Computed properties of AlNb2AsS4 (P-3m1)

AlNb2AsS4 was derived from InNb2AsS4 (P-3m1; itself made from TaSnS2 by substitution) by replacing In by Al.

Method
We optimised the atoms and lattice with plane-wave PBE in GPAW, keeping the symmetry. For comparison we relaxed it with the machine-learned potential PET-OMat-S.

Computing times, on virtual CPUs of a shared server
Method | k-points | One run
PBE (GPAW) | 13×13×2 | 2.2 min on 2 CPUs
LAK (VASP) | 13×13×2 | not given
PET-OMat-S | n/a | under 1 s on 1 CPU
One run is the wall time to compute the 8-atom cell from scratch, at fixed geometry with those k-points, plus any analysis of its bands, orbitals and charges, which differs between methods.

A machine-learned potential finds that this structure, once disturbed, distorts and gains at least 62 meV per atom. The density of states is a broadened average over interpolated bands, and can be 20% or more from the value at the Fermi level itself. In a related crystal, the density of states at E_F still moved on a denser k-mesh. The formation energy's elemental references include the S8 molecule.

Structure
The crystal is trigonal (P-3m1). Its primitive cell in extended XYZ format, in Å:
8
Lattice="3.2677 0 0 -1.6339 2.8299 0 0 0 16.3001" pbc="T T T"
S 0 0 5.575
S 0 0 13.901
S 0 0 2.399
S 0 0 10.725
As 0 0 8.15
Nb 1.634 0.943 12.303
Nb 0 1.887 3.997
Al 0 0 0

Stability
At 0 K, PET-OMat-S finds it unstable, with imaginary vibration in a supercell of 32 atoms (down to 123i cm⁻¹).

Properties
Property | PBE | PET-OMat-S
Formation energy (eV/atom) | −0.777 | −0.721
Volume per atom (Å³) | 18.84 | 19.10
Bulk modulus (GPa) | n/a | 88
Density of states at E_F (states/eV per atom) | 0.19 | n/a

It has no band gap in PBE, and the states at the Fermi level are mainly Nb d and As p.